Relaxed structures: Ni2InSn

In Ni2InSn, every In atom was replaced by Cu, Pd or Ag. Each began in the structure of Ni2InSn, and the atoms and the lattice relaxed within its symmetry.

Ni2InSn (P63/mmc), relaxed in PBEsol (our DFT code):
{"group": "P6_3/mmc", "cell": {"a": 4.243, "c": 8.067}, "sites": [["In", "2c", "1/3", "2/3", 0.25], ["Ni", "4f", "1/3", "2/3", 0.5879], ["Sn", "2a", 0, 0, 0]]}

Ni2InSn (P63/mmc), relaxed in LDA (VASP):
{"group": "P6_3/mmc", "cell": {"a": 4.201, "c": 7.996}, "sites": [["In", "2c", "1/3", "2/3", 0.25], ["Ni", "4f", "1/3", "2/3", 0.5883], ["Sn", "2a", 0, 0, 0]]}

Ni2InSn (P63/mmc), relaxed in BEEF-vdW (VASP):
{"group": "P6_3/mmc", "cell": {"a": 4.333, "c": 8.281}, "sites": [["In", "2c", "1/3", "2/3", 0.25], ["Ni", "4f", "1/3", "2/3", 0.5889], ["Sn", "2a", 0, 0, 0]]}

Ni2InSn (P63/mmc), relaxed in LAK (VASP):
{"group": "P6_3/mmc", "cell": {"a": 4.332, "c": 8.293}, "sites": [["In", "2c", "1/3", "2/3", 0.25], ["Ni", "4f", "1/3", "2/3", 0.5853], ["Sn", "2a", 0, 0, 0]]}

Ni2InSn (P63/mmc), relaxed in HSEsol (our DFT code):
{"group": "P6_3/mmc", "cell": {"a": 4.204, "c": 8.026}, "sites": [["In", "2c", "1/3", "2/3", 0.25], ["Ni", "4f", "1/3", "2/3", 0.5853], ["Sn", "2a", 0, 0, 0]]}

Ni2InSn (P63/mmc), relaxed in HSE06 (our DFT code):
{"group": "P6_3/mmc", "cell": {"a": 4.248, "c": 8.125}, "sites": [["In", "2c", "1/3", "2/3", 0.25], ["Ni", "4f", "1/3", "2/3", 0.585], ["Sn", "2a", 0, 0, 0]]}

Ni2CuSn (P63/mmc), unstable to distortion according to a learned potential, relaxed in PBEsol (our DFT code):
{"group": "P6_3/mmc", "cell": {"a": 4.162, "c": 7.283}, "sites": [["Cu", "2c", "1/3", "2/3", 0.25], ["Ni", "4f", "1/3", "2/3", 0.588], ["Sn", "2a", 0, 0, 0]]}

Ni2CuSn (P63/mmc), unstable to distortion according to a learned potential, relaxed in LDA (VASP):
{"group": "P6_3/mmc", "cell": {"a": 4.122, "c": 7.207}, "sites": [["Cu", "2c", "1/3", "2/3", 0.25], ["Ni", "4f", "1/3", "2/3", 0.5883], ["Sn", "2a", 0, 0, 0]]}

Ni2CuSn (P63/mmc), unstable to distortion according to a learned potential, relaxed in BEEF-vdW (VASP):
{"group": "P6_3/mmc", "cell": {"a": 4.257, "c": 7.46}, "sites": [["Cu", "2c", "1/3", "2/3", 0.25], ["Ni", "4f", "1/3", "2/3", 0.5878], ["Sn", "2a", 0, 0, 0]]}

Ni2CuSn (P63/mmc), unstable to distortion according to a learned potential, relaxed in LAK (VASP):
{"group": "P6_3/mmc", "cell": {"a": 4.246, "c": 7.47}, "sites": [["Cu", "2c", "1/3", "2/3", 0.25], ["Ni", "4f", "1/3", "2/3", 0.5875], ["Sn", "2a", 0, 0, 0]]}

Ni2CuSn (P63/mmc), unstable to distortion according to a learned potential, relaxed in HSEsol (our DFT code):
{"group": "P6_3/mmc", "cell": {"a": 4.15, "c": 7.232}, "sites": [["Cu", "2c", "1/3", "2/3", 0.25], ["Ni", "4f", "1/3", "2/3", 0.5851], ["Sn", "2a", 0, 0, 0]]}

Ni2CuSn (P63/mmc), unstable to distortion according to a learned potential, relaxed in HSE06 (our DFT code):
{"group": "P6_3/mmc", "cell": {"a": 4.197, "c": 7.325}, "sites": [["Cu", "2c", "1/3", "2/3", 0.25], ["Ni", "4f", "1/3", "2/3", 0.5845], ["Sn", "2a", 0, 0, 0]]}

Ni2PdSn (P63/mmc), unstable to distortion according to a learned potential, relaxed in PBEsol (our DFT code):
{"group": "P6_3/mmc", "cell": {"a": 4.165, "c": 7.552}, "sites": [["Ni", "4f", "1/3", "2/3", 0.5937], ["Pd", "2c", "1/3", "2/3", 0.25], ["Sn", "2a", 0, 0, 0]]}

Ni2PdSn (P63/mmc), unstable to distortion according to a learned potential, relaxed in LDA (VASP):
{"group": "P6_3/mmc", "cell": {"a": 4.125, "c": 7.485}, "sites": [["Ni", "4f", "1/3", "2/3", 0.5942], ["Pd", "2c", "1/3", "2/3", 0.25], ["Sn", "2a", 0, 0, 0]]}

Ni2PdSn (P63/mmc), unstable to distortion according to a learned potential, relaxed in BEEF-vdW (VASP):
{"group": "P6_3/mmc", "cell": {"a": 4.258, "c": 7.734}, "sites": [["Ni", "4f", "1/3", "2/3", 0.5934], ["Pd", "2c", "1/3", "2/3", 0.25], ["Sn", "2a", 0, 0, 0]]}

Ni2PdSn (P63/mmc), unstable to distortion according to a learned potential, relaxed in LAK (VASP):
{"group": "P6_3/mmc", "cell": {"a": 4.259, "c": 7.805}, "sites": [["Ni", "4f", "1/3", "2/3", 0.593], ["Pd", "2c", "1/3", "2/3", 0.25], ["Sn", "2a", 0, 0, 0]]}

Ni2PdSn (P63/mmc), unstable to distortion according to a learned potential, relaxed in HSEsol (our DFT code):
{"group": "P6_3/mmc", "cell": {"a": 4.127, "c": 7.531}, "sites": [["Ni", "4f", "1/3", "2/3", 0.5939], ["Pd", "2c", "1/3", "2/3", 0.25], ["Sn", "2a", 0, 0, 0]]}

Ni2PdSn (P63/mmc), unstable to distortion according to a learned potential, relaxed in HSE06 (our DFT code):
{"group": "P6_3/mmc", "cell": {"a": 4.169, "c": 7.624}, "sites": [["Ni", "4f", "1/3", "2/3", 0.5937], ["Pd", "2c", "1/3", "2/3", 0.25], ["Sn", "2a", 0, 0, 0]]}

Ni2AgSn (P63/mmc), relaxed in PBEsol (our DFT code):
{"group": "P6_3/mmc", "cell": {"a": 4.217, "c": 7.719}, "sites": [["Ag", "2c", "1/3", "2/3", 0.25], ["Ni", "4f", "1/3", "2/3", 0.5898], ["Sn", "2a", 0, 0, 0]]}

Ni2AgSn (P63/mmc), relaxed in LDA (VASP):
{"group": "P6_3/mmc", "cell": {"a": 4.174, "c": 7.638}, "sites": [["Ag", "2c", "1/3", "2/3", 0.25], ["Ni", "4f", "1/3", "2/3", 0.5902], ["Sn", "2a", 0, 0, 0]]}

Ni2AgSn (P63/mmc), relaxed in BEEF-vdW (VASP):
{"group": "P6_3/mmc", "cell": {"a": 4.318, "c": 7.946}, "sites": [["Ag", "2c", "1/3", "2/3", 0.25], ["Ni", "4f", "1/3", "2/3", 0.589], ["Sn", "2a", 0, 0, 0]]}

Ni2AgSn (P63/mmc), relaxed in LAK (VASP):
{"group": "P6_3/mmc", "cell": {"a": 4.322, "c": 8.042}, "sites": [["Ag", "2c", "1/3", "2/3", 0.25], ["Ni", "4f", "1/3", "2/3", 0.5868], ["Sn", "2a", 0, 0, 0]]}

Ni2AgSn (P63/mmc), relaxed in HSEsol (our DFT code):
{"group": "P6_3/mmc", "cell": {"a": 4.203, "c": 7.669}, "sites": [["Ag", "2c", "1/3", "2/3", 0.25], ["Ni", "4f", "1/3", "2/3", 0.5864], ["Sn", "2a", 0, 0, 0]]}

Ni2AgSn (P63/mmc), relaxed in HSE06 (our DFT code):
{"group": "P6_3/mmc", "cell": {"a": 4.251, "c": 7.783}, "sites": [["Ag", "2c", "1/3", "2/3", 0.25], ["Ni", "4f", "1/3", "2/3", 0.5852], ["Sn", "2a", 0, 0, 0]]}

Ni2AgSn (P63/mmc), held on the lattice of Ni2InSn, relaxed in r2SCAN (our DFT code):
{"group": "P6_3/mmc", "cell": {"a": 4.255, "c": 8.134}, "sites": [["Ag", "2c", "1/3", "2/3", 0.25], ["Ni", "4f", "1/3", "2/3", 0.5863], ["Sn", "2a", 0, 0, 0]]}

Ni2AgSn (P63/mmc), held on the lattice of Ni2InSn, relaxed in PBEsol (our DFT code):
{"group": "P6_3/mmc", "cell": {"a": 4.244, "c": 8.066}, "sites": [["Ag", "2c", "1/3", "2/3", 0.25], ["Ni", "4f", "1/3", "2/3", 0.5876], ["Sn", "2a", 0, 0, 0]]}

Ni2AgSn (P63/mmc), held on the lattice of Ni2InSn, relaxed in LDA (VASP):
{"group": "P6_3/mmc", "cell": {"a": 4.201, "c": 7.996}, "sites": [["Ag", "2c", "1/3", "2/3", 0.25], ["Ni", "4f", "1/3", "2/3", 0.5884], ["Sn", "2a", 0, 0, 0]]}

Ni2AgSn (P63/mmc), held on the lattice of Ni2InSn, relaxed in BEEF-vdW (VASP):
{"group": "P6_3/mmc", "cell": {"a": 4.333, "c": 8.28}, "sites": [["Ag", "2c", "1/3", "2/3", 0.25], ["Ni", "4f", "1/3", "2/3", 0.586], ["Sn", "2a", 0, 0, 0]]}

Ni2AgSn (P63/mmc), held on the lattice of Ni2InSn, relaxed in LAK (VASP):
{"group": "P6_3/mmc", "cell": {"a": 4.332, "c": 8.292}, "sites": [["Ag", "2c", "1/3", "2/3", 0.25], ["Ni", "4f", "1/3", "2/3", 0.581], ["Sn", "2a", 0, 0, 0]]}

Ni2AgSn (P63/mmc), held on the lattice of Ni2InSn, relaxed in HSEsol (our DFT code):
{"group": "P6_3/mmc", "cell": {"a": 4.203, "c": 8.029}, "sites": [["Ag", "2c", "1/3", "2/3", 0.25], ["Ni", "4f", "1/3", "2/3", 0.5812], ["Sn", "2a", 0, 0, 0]]}

Ni2AgSn (P63/mmc), held on the lattice of Ni2InSn, relaxed in HSE06 (our DFT code):
{"group": "P6_3/mmc", "cell": {"a": 4.247, "c": 8.127}, "sites": [["Ag", "2c", "1/3", "2/3", 0.25], ["Ni", "4f", "1/3", "2/3", 0.5794], ["Sn", "2a", 0, 0, 0]]}
